Relaxed structures: TiSi4C5

One point defect at a time was put into TiSi4C5: C vacancy (next to 2 Si and 2 Ti); Ti vacancy; Si-on-Ti antisite. The perfect cell has 50 atoms. Its lattice was held, and the atoms relaxed.

TiSi4C5 (Imm2), relaxed in HSE06:
{"group": "Imm2", "cell": {"a": 3.11, "b": 15.74, "c": 4.416}, "sites": [["C", "2b", 0, 0.5, 0.9695], ["C", "4d", 0, 0.1075, 0.0083], ["C", "4d", 0, 0.2998, 0.0046], ["Si", "4d", 0, 0.2022, 0.7514], ["Si", "4d", 0, 0.3967, 0.7494], ["Ti", "2a", 0, 0, 0.7529]]}

A neutral C vacancy (next to 2 Si and 2 Ti) in TiSi4C5 (Imm2), 50-atom cell, relaxed in HSE06:
49
Lattice="6.2207 0 -4.4163 -3.1103 0 -8.8326 4.6655 7.8702 2.2081" pbc="T T T"
C 1.578 0 -11.142
C 4.668 3.256 -11.003
Ti 3.261 0 -10.139
Ti 0.012 0 -9.877
Si 3.116 3.193 -9.92
Si 6.215 6.239 -9.914
C 3.13 1.639 -8.851
C -0.022 1.695 -8.761
C 3.099 4.733 -8.809
C 6.219 4.71 -8.79
Si 1.571 1.621 -7.76
Si 4.673 1.595 -7.756
Si 1.561 4.701 -7.707
Si 4.651 4.682 -7.707
Si -1.555 1.688 -7.614
C 1.519 0 -6.784
C 4.665 0 -6.738
C 1.564 3.141 -6.612
C 4.67 3.123 -6.607
C 4.643 6.175 -6.553
C 7.795 6.231 -6.642
C 1.565 6.183 -6.534
Ti -0.142 0 -5.739
Si 6.237 6.249 -5.552
Ti 3.078 0 -5.516
Si 3.116 3.13 -5.515
Si 0.001 3.178 -5.51
Si 6.226 3.169 -5.499
Si 3.11 6.183 -5.406
C -0.008 1.628 -4.437
C 3.113 1.649 -4.361
C 3.113 4.615 -4.379
C 6.229 4.73 -4.404
C 6.231 1.687 -4.326
Si 1.538 1.595 -3.321
Si 4.66 1.632 -3.29
Si 1.561 4.677 -3.296
Si 4.666 4.692 -3.302
Si 7.781 4.741 -3.307
C 1.56 0 -2.305
C 1.544 3.137 -2.184
C 4.664 3.16 -2.165
C 4.658 6.242 -2.228
C 7.779 6.221 -2.153
Ti -0.001 0 -1.053
Si 3.095 3.188 -1.083
Si 3.118 6.275 -1.131
Si 6.204 6.276 -1.113
C 3.115 4.747 0.017

A neutral C vacancy (next to 2 Si and 2 Ti) in TiSi4C5 (Imm2), 50-atom cell, relaxed in PBEsol:
49
Lattice="6.2227 0 -4.4167 -3.1114 0 -8.8334 4.6671 7.882 2.2083" pbc="T T T"
C 1.575 0 -11.143
C 4.67 3.255 -11.006
Ti 3.264 0 -10.139
Ti 0.013 0 -9.87
Si 3.117 3.195 -9.922
Si 6.217 6.251 -9.914
C 3.132 1.637 -8.853
C -0.023 1.701 -8.763
C 3.1 4.739 -8.812
C 6.222 4.716 -8.791
Si 1.572 1.621 -7.761
Si 4.675 1.594 -7.755
Si 1.561 4.709 -7.71
Si 4.652 4.689 -7.71
Si -1.555 1.675 -7.614
C 1.52 0 -6.785
C 4.667 0 -6.735
C 1.564 3.145 -6.614
C 4.672 3.127 -6.609
C 4.644 6.181 -6.555
C 7.8 6.245 -6.645
C 1.566 6.191 -6.536
Ti -0.145 0 -5.736
Si 6.239 6.261 -5.552
Ti 3.078 0 -5.513
Si 3.117 3.135 -5.519
Si 0.002 3.179 -5.511
Si 6.228 3.173 -5.501
Si 3.112 6.207 -5.406
C -0.008 1.625 -4.438
C 3.114 1.654 -4.361
C 3.115 4.627 -4.381
C 6.231 4.737 -4.406
C 6.233 1.691 -4.327
Si 1.539 1.594 -3.32
Si 4.661 1.632 -3.289
Si 1.562 4.687 -3.297
Si 4.669 4.703 -3.303
Si 7.784 4.747 -3.31
C 1.562 0 -2.303
C 1.544 3.143 -2.187
C 4.666 3.166 -2.166
C 7.781 6.228 -2.153
C 4.659 6.257 -2.229
Si 3.096 3.193 -1.085
Si 3.119 6.288 -1.13
Si 6.206 6.288 -1.112
Ti -0.001 0 -1.046
C 3.116 4.755 0.016

A neutral C vacancy (next to 2 Si and 2 Ti) in TiSi4C5 (Imm2), 50-atom cell, relaxed in r2SCAN:
49
Lattice="6.2305 0 -4.4256 -3.1152 0 -8.8512 4.6729 7.8933 2.2128" pbc="T T T"
C 1.579 0 -11.178
C 4.676 3.261 -11.025
Ti 3.269 0 -10.162
Ti 0.013 0 -9.898
Si 3.12 3.202 -9.939
Si 6.224 6.258 -9.937
C 3.136 1.65 -8.865
C -0.02 1.706 -8.779
C 3.104 4.747 -8.826
C 6.229 4.725 -8.808
Si 1.574 1.625 -7.776
Si 4.68 1.6 -7.77
Si 1.563 4.713 -7.723
Si 4.659 4.696 -7.723
Si -1.557 1.693 -7.636
C 1.522 0 -6.807
C 4.672 0 -6.759
C 7.809 6.243 -6.652
C 1.566 3.149 -6.624
C 4.677 3.133 -6.619
C 4.653 6.187 -6.566
C 1.566 6.195 -6.549
Ti -0.146 0 -5.751
Si 6.247 6.268 -5.563
Ti 3.082 0 -5.527
Si 3.121 3.141 -5.526
Si 0.001 3.187 -5.519
Si 6.236 3.18 -5.51
Si 3.116 6.2 -5.424
C -0.009 1.639 -4.441
C 3.117 1.662 -4.369
C 3.118 4.632 -4.386
C 6.239 4.744 -4.411
C 6.239 1.698 -4.336
Si 1.541 1.599 -3.329
Si 4.667 1.636 -3.299
Si 1.563 4.691 -3.301
Si 4.674 4.706 -3.306
Si 7.794 4.753 -3.313
C 1.564 0 -2.319
C 1.547 3.147 -2.188
C 4.672 3.169 -2.169
C 7.79 6.232 -2.156
C 4.663 6.255 -2.228
Ti 0 0 -1.055
Si 3.101 3.198 -1.084
Si 3.123 6.293 -1.132
Si 6.214 6.294 -1.116
C 3.119 4.76 0.019

A neutral Ti vacancy in TiSi4C5 (Imm2), 50-atom cell, spin-polarized, relaxed in HSE06:
49
Lattice="6.2207 0 -4.4163 -3.1103 0 -8.8326 4.6655 7.8702 2.2081" pbc="T T T"
C 2.244 0 -11.242
C 4.666 3.126 -11.024
Ti 0.35 0 -10.001
Si 6.331 6.239 -9.974
Si 3.114 3.163 -9.933
C -0.022 1.615 -8.808
C 3.116 4.717 -8.846
C 6.226 4.729 -8.812
C 3.09 1.801 -8.654
Si -1.643 1.615 -7.775
Si 1.565 4.621 -7.765
Si 1.502 1.586 -7.687
Si 4.671 1.615 -7.682
Si 4.652 4.727 -7.738
C -2.244 0 -6.83
C 1.36 0 -6.683
C 4.687 0 -6.687
C 1.564 6.084 -6.685
C 1.551 3.125 -6.585
C 4.665 3.2 -6.614
C 4.643 6.255 -6.6
C 7.756 6.069 -6.446
Ti -0.376 0 -5.566
Si 6.23 3.249 -5.557
Si 3.022 6.256 -5.567
Ti 3.043 0 -5.502
Si -0.006 3.161 -5.5
Si 3.124 3.181 -5.502
Si 6.168 6.285 -5.479
C 6.23 1.786 -4.477
C -0.013 1.629 -4.38
C 3.152 1.67 -4.36
C 3.111 4.745 -4.4
C 6.216 4.745 -4.377
Si 1.577 1.593 -3.312
Si 4.776 1.631 -3.35
Si 1.558 4.707 -3.308
Si 4.659 4.709 -3.292
Si 7.789 4.689 -3.294
C 1.718 0 -2.289
C 4.671 3.141 -2.187
C 1.561 3.153 -2.222
C 4.652 6.241 -2.172
C 7.818 6.2 -2.152
Si 3.097 3.144 -1.113
Si 3.116 6.255 -1.058
Si 6.242 6.278 -1.104
Ti 0.093 0 -1.046
C 3.11 4.67 0.011

A neutral Ti vacancy in TiSi4C5 (Imm2), 50-atom cell, spin-polarized, relaxed in PBEsol:
49
Lattice="6.2227 0 -4.4167 -3.1114 0 -8.8334 4.6671 7.882 2.2083" pbc="T T T"
C 2.289 0 -11.251
C 4.67 3.131 -11.024
Ti 0.368 0 -10.006
Si 6.328 6.244 -9.974
Si 3.115 3.16 -9.93
C -0.024 1.616 -8.812
C 3.117 4.723 -8.849
C 6.228 4.733 -8.81
C 3.091 1.786 -8.664
Si -1.637 1.62 -7.776
Si 1.566 4.624 -7.77
Si 1.507 1.578 -7.693
Si 4.668 1.607 -7.685
Si 4.652 4.735 -7.739
C -2.282 0 -6.843
C 1.348 0 -6.675
C 4.692 0 -6.672
C 1.564 6.085 -6.682
C 1.552 3.126 -6.587
C 4.664 3.204 -6.617
C 4.643 6.266 -6.604
C 7.758 6.096 -6.456
Ti -0.397 0 -5.571
Si 6.233 3.258 -5.561
Si 3.03 6.262 -5.568
Ti 3.039 0 -5.497
Si -0.006 3.16 -5.498
Si 3.125 3.184 -5.504
Si 6.174 6.304 -5.485
C 6.231 1.797 -4.473
C -0.012 1.625 -4.38
C 3.153 1.675 -4.359
C 3.114 4.752 -4.399
C 6.219 4.756 -4.378
Si 1.575 1.589 -3.31
Si 4.772 1.638 -3.348
Si 1.56 4.722 -3.305
Si 4.661 4.722 -3.29
Si 7.792 4.698 -3.296
C 1.727 0 -2.279
C 4.672 3.149 -2.185
C 1.561 3.159 -2.224
C 7.82 6.207 -2.15
C 4.655 6.257 -2.172
Si 3.096 3.147 -1.114
Si 3.112 6.275 -1.06
Si 6.243 6.293 -1.102
Ti 0.099 0 -1.027
C 3.108 4.678 0.008

A neutral Ti vacancy in TiSi4C5 (Imm2), 50-atom cell, spin-polarized, relaxed in r2SCAN:
49
Lattice="6.2305 0 -4.4256 -3.1152 0 -8.8512 4.6729 7.8933 2.2128" pbc="T T T"
C 2.243 0 -11.279
C 4.673 3.137 -11.045
Ti 0.348 0 -10.018
Si 3.118 3.173 -9.951
Si 6.339 6.254 -9.995
C 3.121 4.731 -8.862
C -0.023 1.629 -8.823
C 6.236 4.741 -8.828
C 3.096 1.807 -8.675
Si -1.645 1.623 -7.791
Si 1.567 4.637 -7.78
Si 4.66 4.738 -7.752
Si 1.508 1.589 -7.707
Si 4.677 1.617 -7.702
C -2.243 0 -6.856
C 1.367 0 -6.707
C 4.695 0 -6.708
C 1.566 6.095 -6.693
C 1.553 3.133 -6.6
C 4.672 3.206 -6.627
C 4.65 6.265 -6.61
C 7.768 6.086 -6.462
Ti -0.373 0 -5.577
Si 6.24 3.257 -5.567
Si 3.028 6.27 -5.578
Ti 3.049 0 -5.512
Si -0.006 3.169 -5.511
Si 3.128 3.189 -5.513
Si 6.181 6.304 -5.494
C 6.239 1.799 -4.48
C -0.012 1.64 -4.387
C 3.156 1.682 -4.367
C 3.116 4.757 -4.407
C 6.226 4.76 -4.387
Si 4.781 1.64 -3.357
Si 1.58 1.597 -3.318
Si 1.561 4.72 -3.313
Si 4.667 4.724 -3.298
Si 7.801 4.704 -3.301
C 1.717 0 -2.3
C 1.563 3.163 -2.224
C 4.679 3.152 -2.189
C 7.829 6.212 -2.154
C 4.661 6.253 -2.174
Si 3.102 3.155 -1.113
Si 3.12 6.276 -1.064
Si 6.253 6.296 -1.105
Ti 0.091 0 -1.043
C 3.114 4.687 0.011

A neutral Si-on-Ti antisite in TiSi4C5 (Imm2), 50-atom cell, relaxed in HSE06:
50
Lattice="6.2207 0 -4.4163 -3.1103 0 -8.8326 4.6655 7.8702 2.2081" pbc="T T T"
C 1.625 0 -11.118
C 4.667 3.15 -11.02
Ti 0.016 0 -9.923
Si 3.111 0 -9.944
Si 3.111 3.152 -9.934
Si 6.229 6.259 -9.926
C 3.109 1.586 -8.856
C -0.008 1.684 -8.79
C 3.11 4.696 -8.811
C 6.221 4.724 -8.812
Si -1.561 1.613 -7.717
Si 1.558 1.606 -7.744
Si 4.659 1.609 -7.743
Si 1.553 4.689 -7.725
Si 4.662 4.688 -7.72
C 1.533 0 -6.754
C 4.67 0 -6.753
C -1.621 0 -6.699
C 1.562 3.141 -6.617
C 4.657 3.142 -6.615
C 1.557 6.177 -6.585
C 4.657 6.186 -6.582
C 7.775 6.284 -6.648
Ti -0.017 0 -5.499
Ti 3.102 0 -5.511
Si 0.004 3.181 -5.517
Si 3.112 3.178 -5.513
Si 6.218 3.182 -5.517
Si 3.105 6.257 -5.509
Si 6.224 6.264 -5.535
C 0.002 1.694 -4.376
C 3.116 1.682 -4.371
C 6.222 1.693 -4.377
C 3.111 4.72 -4.396
C 6.228 4.73 -4.409
Si 1.556 1.633 -3.311
Si 4.674 1.611 -3.302
Si 1.556 4.718 -3.309
Si 4.67 4.689 -3.309
Si 7.777 4.693 -3.305
C 1.568 0 -2.339
C 4.666 3.147 -2.188
C 1.555 3.174 -2.187
C 4.667 6.176 -2.168
C 7.782 6.189 -2.163
Ti 0.007 0 -1.086
Si 3.107 3.182 -1.095
Si 6.221 6.237 -1.103
Si 3.104 6.262 -1.118
C 3.102 4.728 0.01

A neutral Si-on-Ti antisite in TiSi4C5 (Imm2), 50-atom cell, relaxed in PBEsol:
50
Lattice="6.2227 0 -4.4167 -3.1114 0 -8.8334 4.6671 7.882 2.2083" pbc="T T T"
C 1.624 0 -11.117
C 4.668 3.154 -11.023
Ti 0.012 0 -9.92
Si 3.112 0 -9.94
Si 3.112 3.156 -9.935
Si 6.229 6.273 -9.928
C 3.111 1.588 -8.856
C -0.007 1.687 -8.792
C 3.111 4.703 -8.813
C 6.224 4.732 -8.815
Si -1.559 1.611 -7.718
Si 1.559 1.607 -7.743
Si 4.661 1.609 -7.741
Si 1.553 4.696 -7.728
Si 4.664 4.696 -7.723
C 1.532 0 -6.753
C 4.672 0 -6.751
C -1.619 0 -6.698
C 1.563 3.145 -6.62
C 4.659 3.147 -6.617
C 1.557 6.184 -6.587
C 4.66 6.196 -6.584
C 7.778 6.294 -6.647
Ti -0.012 0 -5.493
Ti 3.103 0 -5.507
Si 0.004 3.186 -5.52
Si 3.112 3.182 -5.515
Si 6.22 3.186 -5.52
Si 3.108 6.271 -5.51
Si 6.226 6.275 -5.535
C 0.001 1.699 -4.376
C 3.116 1.685 -4.373
C 6.225 1.698 -4.378
C 3.112 4.728 -4.398
C 6.23 4.737 -4.411
Si 1.556 1.633 -3.31
Si 4.674 1.609 -3.303
Si 1.557 4.726 -3.31
Si 4.671 4.696 -3.311
Si 7.779 4.7 -3.307
C 1.567 0 -2.339
C 1.555 3.179 -2.188
C 4.668 3.15 -2.19
C 4.668 6.183 -2.168
C 7.783 6.197 -2.165
Ti 0.007 0 -1.079
Si 3.109 3.186 -1.098
Si 6.223 6.249 -1.102
Si 3.105 6.273 -1.116
C 3.103 4.735 0.008

A neutral Si-on-Ti antisite in TiSi4C5 (Imm2), 50-atom cell, relaxed in r2SCAN:
50
Lattice="6.2305 0 -4.4256 -3.1152 0 -8.8512 4.6729 7.8933 2.2128" pbc="T T T"
C 1.631 0 -11.146
C 4.674 3.159 -11.043
Si 3.116 0 -9.967
Si 3.116 3.161 -9.954
Ti 0.016 0 -9.944
Si 6.239 6.277 -9.948
C 3.114 1.591 -8.875
C -0.009 1.693 -8.807
C 3.115 4.71 -8.829
C 6.231 4.738 -8.83
Si 1.559 1.61 -7.76
Si 4.667 1.612 -7.759
Si -1.563 1.618 -7.735
Si 1.555 4.702 -7.741
Si 4.669 4.702 -7.735
C 1.534 0 -6.775
C 4.678 0 -6.773
C -1.627 0 -6.718
C 7.787 6.302 -6.662
C 1.565 3.149 -6.631
C 4.665 3.151 -6.628
C 1.559 6.189 -6.598
C 4.664 6.2 -6.594
Ti -0.017 0 -5.509
Ti 3.107 0 -5.522
Si 0.004 3.19 -5.527
Si 3.117 3.186 -5.524
Si 6.228 3.191 -5.528
Si 3.11 6.275 -5.522
Si 6.232 6.283 -5.547
C 0.002 1.705 -4.383
C 3.121 1.692 -4.378
C 6.232 1.705 -4.385
C 3.116 4.734 -4.405
C 6.238 4.745 -4.418
Si 1.559 1.637 -3.318
Si 4.682 1.616 -3.31
Si 1.558 4.732 -3.316
Si 4.677 4.703 -3.314
Si 7.79 4.707 -3.311
C 1.571 0 -2.351
C 1.557 3.184 -2.191
C 4.674 3.155 -2.192
C 4.675 6.189 -2.17
C 7.794 6.202 -2.165
Ti 0.008 0 -1.086
Si 3.112 3.192 -1.097
Si 3.11 6.281 -1.12
Si 6.231 6.256 -1.105
C 3.107 4.743 0.01
